Relaxed structures: UNi2Si2

In UNi2Si2, one Si atom in 12 was replaced by Ga or Ge. All runs used one cell of 30 atoms, in which the atoms and the lattice relaxed.

UNi2Si2 (Fmmm), spin-polarized, relaxed in PBEsol:
{"group": "Fmmm", "cell": {"a": 5.512, "b": 5.513, "c": 9.433}, "sites": [["Ni", "8f", 0.25, 0.25, 0.25], ["Si", "8i", 0, 0, 0.3761], ["U", "4a", 0, 0, 0]]}

Ga substituting for Si in UNi2Si2 (Fmmm), 1 in 12, spin-polarized, relaxed in PBEsol:
{"group": "Cmm2", "cell": {"a": 5.54, "b": 16.635, "c": 9.4}, "sites": [["Ga", "2a", 0, 0, 0.3695], ["Ni", "4c", 0.25, 0.25, 0.2512], ["Ni", "4c", 0.25, 0.25, 0.7505], ["Ni", "8f", 0.241, 0.4118, 0.245], ["Ni", "8f", 0.2499, 0.0829, 0.7514], ["Si", "2a", 0, 0, 0.6256], ["Si", "2b", 0, 0.5, 0.1266], ["Si", "2b", 0, 0.5, 0.8771], ["Si", "4e", 0, 0.1665, 0.8752], ["Si", "4e", 0, 0.1679, 0.1234], ["Si", "4e", 0, 0.3322, 0.3789], ["Si", "4e", 0, 0.3338, 0.6265], ["U", "2a", 0, 0, 0.0027], ["U", "2b", 0, 0.5, 0.5001], ["U", "4e", 0, 0.1673, 0.5015], ["U", "4e", 0, 0.3331, 0.9992]]}

Ga substituting for Si in UNi2Si2 (Fmmm), 1 in 12, spin-polarized, relaxed in r2SCAN:
{"group": "Cmm2", "cell": {"a": 5.688, "b": 17.1, "c": 9.286}, "sites": [["Ga", "2a", 0, 0, 0.3649], ["Ni", "4c", 0.25, 0.25, 0.251], ["Ni", "4c", 0.25, 0.25, 0.7509], ["Ni", "8f", 0.2397, 0.4113, 0.2452], ["Ni", "8f", 0.2496, 0.0828, 0.7511], ["Si", "2a", 0, 0, 0.6292], ["Si", "2b", 0, 0.5, 0.1313], ["Si", "2b", 0, 0.5, 0.873], ["Si", "4e", 0, 0.1664, 0.8711], ["Si", "4e", 0, 0.1674, 0.1277], ["Si", "4e", 0, 0.3319, 0.3751], ["Si", "4e", 0, 0.3337, 0.6308], ["U", "2a", 0, 0, 0.0021], ["U", "2b", 0, 0.5, 0.5007], ["U", "4e", 0, 0.1672, 0.5016], ["U", "4e", 0, 0.3329, 0.9988]]}

Ge substituting for Si in UNi2Si2 (Fmmm), 1 in 12, spin-polarized, relaxed in PBEsol:
{"group": "Cmm2", "cell": {"a": 5.527, "b": 16.58, "c": 9.441}, "sites": [["Ge", "2a", 0, 0, 0.3749], ["Ni", "4c", 0.25, 0.25, 0.2506], ["Ni", "4c", 0.25, 0.25, 0.7503], ["Ni", "8f", 0.243, 0.4137, 0.2463], ["Ni", "8f", 0.2493, 0.4164, 0.7509], ["Si", "2a", 0, 0, 0.6287], ["Si", "2b", 0, 0.5, 0.1238], ["Si", "2b", 0, 0.5, 0.876], ["Si", "4e", 0, 0.1668, 0.8759], ["Si", "4e", 0, 0.1674, 0.1233], ["Si", "4e", 0, 0.3324, 0.3776], ["Si", "4e", 0, 0.3334, 0.6248], ["U", "2a", 0, 0, 0], ["U", "2b", 0, 0.5, 0.5006], ["U", "4e", 0, 0.1672, 0.5011], ["U", "4e", 0, 0.3334, 0]]}

Ge substituting for Si in UNi2Si2 (Fmmm), 1 in 12, spin-polarized, relaxed in r2SCAN:
{"group": "Cmm2", "cell": {"a": 5.686, "b": 17.053, "c": 9.303}, "sites": [["Ge", "2a", 0, 0, 0.37], ["Ni", "4c", 0.25, 0.25, 0.2507], ["Ni", "4c", 0.25, 0.25, 0.7503], ["Ni", "8f", 0.2416, 0.4132, 0.2466], ["Ni", "8f", 0.2499, 0.4165, 0.7505], ["Si", "2a", 0, 0, 0.6324], ["Si", "2b", 0, 0.5, 0.1285], ["Si", "2b", 0, 0.5, 0.8717], ["Si", "4e", 0, 0.1667, 0.8716], ["Si", "4e", 0, 0.1672, 0.1276], ["Si", "4e", 0, 0.3321, 0.3737], ["Si", "4e", 0, 0.3334, 0.6293], ["U", "2a", 0, 0, 0.0001], ["U", "2b", 0, 0.5, 0.5005], ["U", "4e", 0, 0.1672, 0.501], ["U", "4e", 0, 0.3333, 0.9999]]}
